Relaxed structures: BaLaCuS2Se

One point defect at a time was put into BaLaCuS2Se: Cu-on-S antisite; Se-on-S antisite. The perfect cell has 36 atoms. Its lattice was held, and the atoms relaxed.

BaLaCuS2Se (Cmcm), relaxed in r2SCAN+D3(BJ):
{"group": "Cmcm", "cell": {"a": 4.171, "b": 13.636, "c": 11.051}, "sites": [["Ba", "4c", 0, 0.2441, 0.25], ["Cu", "4c", 0, 0.4683, 0.75], ["La", "4a", 0, 0, 0], ["S", "8f", 0, 0.3686, 0.5793], ["Se", "4c", 0, 0.0751, 0.75]]}

A neutral Cu-on-S antisite in BaLaCuS2Se (Cmcm), 36-atom cell, relaxed in r2SCAN:
36
Lattice="6.2842 -6.887 0 -6.2842 -6.887 0 0 0 -11.1318" pbc="T T T"
La 0.006 -13.766 -11.122
La -2.101 -6.879 -11.122
La 2.095 -6.856 -11.127
S -0.011 -5.07 -10.252
S 4.201 -5.07 -10.252
S -4.189 -5.097 -10.223
Ba 0.004 -10.411 -8.356
Se 2.095 -7.898 -8.351
Cu 0.004 -6.439 -8.361
Cu 4.185 -6.439 -8.361
Ba -2.098 -3.524 -8.356
Ba 2.095 -3.503 -8.376
Se -2.073 -7.904 -8.346
Cu -4.189 -6.469 -8.332
Se -0.022 -1.017 -8.346
S -4.189 -5.086 -6.462
S -0.001 -5.092 -6.462
S 4.191 -5.092 -6.462
La -0.011 -13.75 -5.585
La -2.084 -6.863 -5.585
La 2.095 -6.887 -5.559
Cu -4.189 -8.849 -4.899
S -0.018 -8.669 -4.65
S 4.208 -8.669 -4.65
Cu -4.189 -7.45 -2.876
Se 0.039 -12.773 -2.783
Ba 2.095 -10.228 -2.784
Cu -0.008 -7.3 -2.773
Cu 4.197 -7.3 -2.773
Se -2.133 -5.886 -2.783
Se 2.095 -5.825 -2.788
Ba -2.042 -10.271 -2.631
Ba -0.053 -3.384 -2.631
S -4.189 -8.682 -0.893
S 0.018 -8.655 -0.879
S 4.171 -8.655 -0.879

A neutral Cu-on-S antisite in BaLaCuS2Se (Cmcm), 36-atom cell, relaxed in PBEsol:
36
Lattice="6.1938 -6.7734 0 -6.1938 -6.7734 0 0 0 -10.9847" pbc="T T T"
La -2.068 -6.777 -10.964
La 0.004 -0.004 -10.964
S -4.129 -5.013 -10.084
S -0.019 -4.977 -10.117
S 4.148 -4.977 -10.117
Ba 0.008 -10.243 -8.275
Cu 0 -6.353 -8.253
Cu 4.129 -6.353 -8.253
Ba -2.073 -3.47 -8.275
Ba 2.065 -3.46 -8.319
Se -2.049 -7.792 -8.216
Se 2.065 -7.773 -8.247
Cu -4.129 -6.384 -8.216
Se -0.015 -1.019 -8.216
S -4.129 -4.982 -6.386
S 0.016 -4.975 -6.397
S 4.114 -4.975 -6.397
La -0.039 -13.481 -5.525
La 2.065 -6.78 -5.492
La -2.025 -6.708 -5.525
Cu -4.129 -8.698 -4.785
S -0.027 -8.537 -4.588
S 4.156 -8.537 -4.588
Cu -4.129 -7.275 -2.766
Se 2.065 -5.721 -2.759
Se 0.047 -12.575 -2.746
Ba 2.065 -10.049 -2.741
Cu 0.002 -7.168 -2.736
Cu 4.127 -7.168 -2.736
Se -2.111 -5.802 -2.746
Ba -2.005 -10.099 -2.586
Ba -0.06 -3.326 -2.586
S -4.129 -8.576 -0.869
S 0.022 -8.536 -0.871
S 4.107 -8.536 -0.871
La 2.065 -6.743 -0.003

A neutral Cu-on-S antisite in BaLaCuS2Se (Cmcm), 36-atom cell, relaxed in r2SCAN+D3(BJ):
36
Lattice="6.2559 -6.818 0 -6.2559 -6.818 0 0 0 -11.0509" pbc="T T T"
La -6.248 -6.81 -11.04
La -2.093 -6.81 -11.04
La 2.085 -6.787 -11.049
S -4.171 -5.018 -10.164
S -0.013 -4.994 -10.193
S 4.184 -4.994 -10.193
Ba 0.003 -10.29 -8.294
Se -2.065 -7.816 -8.283
Se 2.085 -7.81 -8.292
Cu -4.171 -6.385 -8.27
Cu 0.004 -6.355 -8.298
Cu 4.166 -6.355 -8.298
Ba -2.088 -3.472 -8.294
Ba 2.085 -3.455 -8.332
Se -0.02 -0.998 -8.283
S -4.171 -5.006 -6.399
S 0.002 -5.011 -6.397
S 4.168 -5.011 -6.397
La -0.007 -13.613 -5.542
La -2.078 -6.795 -5.542
La 2.085 -6.82 -5.52
Cu -4.171 -8.799 -4.884
S -0.021 -8.608 -4.631
S 4.191 -8.608 -4.631
Cu -4.171 -7.395 -2.856
Se 0.04 -12.655 -2.762
Ba 2.085 -10.143 -2.761
Cu -0.006 -7.243 -2.753
Cu 4.176 -7.243 -2.753
Se -2.125 -5.837 -2.762
Se 2.085 -5.774 -2.77
Ba -2.034 -10.181 -2.617
Ba -0.052 -3.363 -2.617
S -4.171 -8.622 -0.866
S 0.019 -8.594 -0.857
S 4.152 -8.594 -0.857

A neutral Se-on-S antisite in BaLaCuS2Se (Cmcm), 36-atom cell, relaxed in r2SCAN:
36
Lattice="6.2842 -6.887 0 -6.2842 -6.887 0 0 0 -11.1318" pbc="T T T"
La 2.095 -6.875 -11.128
S -4.189 -5.095 -10.238
S -0.002 -5.086 -10.246
S 4.192 -5.086 -10.246
Ba 0.002 -10.418 -8.356
Se -2.089 -7.92 -8.357
Cu -4.189 -6.46 -8.353
Cu 0.002 -6.46 -8.363
Cu 4.187 -6.46 -8.363
Ba -2.097 -3.531 -8.356
Se -0.006 -1.032 -8.357
Se 2.095 -7.922 -8.35
Ba 2.095 -3.517 -8.34
S -4.189 -5.102 -6.467
S 0.007 -5.098 -6.483
S 4.183 -5.098 -6.483
La -2.066 -6.867 -5.582
La 2.095 -6.881 -5.563
La 6.256 -6.867 -5.582
Se -4.189 -8.813 -4.744
S 0.004 -8.669 -4.659
S 4.186 -8.669 -4.659
Se 0.015 -12.747 -2.789
Ba 2.095 -10.228 -2.787
Cu -4.189 -7.319 -2.768
Cu 0 -7.309 -2.777
Cu 4.189 -7.309 -2.777
Se -2.109 -5.86 -2.789
Se 2.095 -5.846 -2.778
Ba -2.069 -10.261 -2.707
Ba -0.026 -3.374 -2.707
S -4.189 -8.672 -0.882
S 0.007 -8.664 -0.884
S 4.182 -8.664 -0.884
La 0.001 -13.766 0
La -2.095 -6.879 0

A neutral Se-on-S antisite in BaLaCuS2Se (Cmcm), 36-atom cell, relaxed in PBEsol:
36
Lattice="6.1938 -6.7734 0 -6.1938 -6.7734 0 0 0 -10.9847" pbc="T T T"
La 2.065 -6.758 -10.98
S -4.129 -4.998 -10.099
S -0.004 -4.989 -10.105
S 4.133 -4.989 -10.105
Cu 0.002 -6.368 -8.251
Cu 4.127 -6.368 -8.251
Ba 0.002 -10.25 -8.246
Se -2.059 -7.8 -8.246
Se 2.065 -7.801 -8.239
Cu -4.129 -6.371 -8.243
Ba -2.067 -3.477 -8.246
Ba 2.065 -3.463 -8.233
Se -0.006 -1.027 -8.246
S -4.129 -5.005 -6.385
S 0.009 -4.998 -6.4
S 4.121 -4.998 -6.4
La -2.037 -6.752 -5.508
La 2.065 -6.767 -5.489
La 6.166 -6.752 -5.508
Se -4.129 -8.688 -4.687
S 0.003 -8.539 -4.592
S 4.126 -8.539 -4.592
Se 0.016 -12.527 -2.753
Se -2.081 -5.754 -2.753
Ba -2.037 -10.088 -2.674
Ba 2.065 -10.054 -2.746
Cu -4.129 -7.189 -2.738
Cu 0 -7.17 -2.739
Cu 4.13 -7.17 -2.739
Se 2.065 -5.736 -2.742
Ba -0.028 -3.315 -2.674
S -4.129 -8.544 -0.876
S 0.008 -8.533 -0.874
S 4.121 -8.533 -0.874
La 0.001 -13.54 0
La -2.066 -6.767 0

A neutral Se-on-S antisite in BaLaCuS2Se (Cmcm), 36-atom cell, relaxed in r2SCAN+D3(BJ):
36
Lattice="6.2559 -6.818 0 -6.2559 -6.818 0 0 0 -11.0509" pbc="T T T"
La 2.085 -6.806 -11.048
S -4.171 -5.017 -10.179
S -0.003 -5.009 -10.187
S 4.173 -5.009 -10.187
Ba 0.002 -10.297 -8.295
Se -2.08 -7.831 -8.296
Se 2.085 -7.834 -8.29
Cu -4.171 -6.377 -8.292
Cu 0.002 -6.377 -8.303
Cu 4.169 -6.377 -8.303
Ba -2.087 -3.479 -8.295
Ba 2.085 -3.468 -8.286
Se -0.006 -1.013 -8.296
S -4.171 -5.024 -6.404
S 0.007 -5.021 -6.422
S 4.164 -5.021 -6.422
La -2.058 -6.797 -5.541
La 2.085 -6.813 -5.523
La 6.228 -6.797 -5.541
Se -4.171 -8.75 -4.725
S 0.003 -8.609 -4.64
S 4.168 -8.609 -4.64
Se 0.015 -12.628 -2.768
Ba 2.085 -10.142 -2.766
Cu 0 -7.254 -2.757
Cu 4.17 -7.254 -2.757
Se -2.1 -5.81 -2.768
Se 2.085 -5.796 -2.759
Ba -2.059 -10.173 -2.686
Cu -4.171 -7.265 -2.749
Ba -0.026 -3.355 -2.686
S -4.171 -8.612 -0.858
S 0.008 -8.603 -0.862
S 4.163 -8.603 -0.862
La 0.001 -13.628 0.001
La -2.086 -6.81 0.001
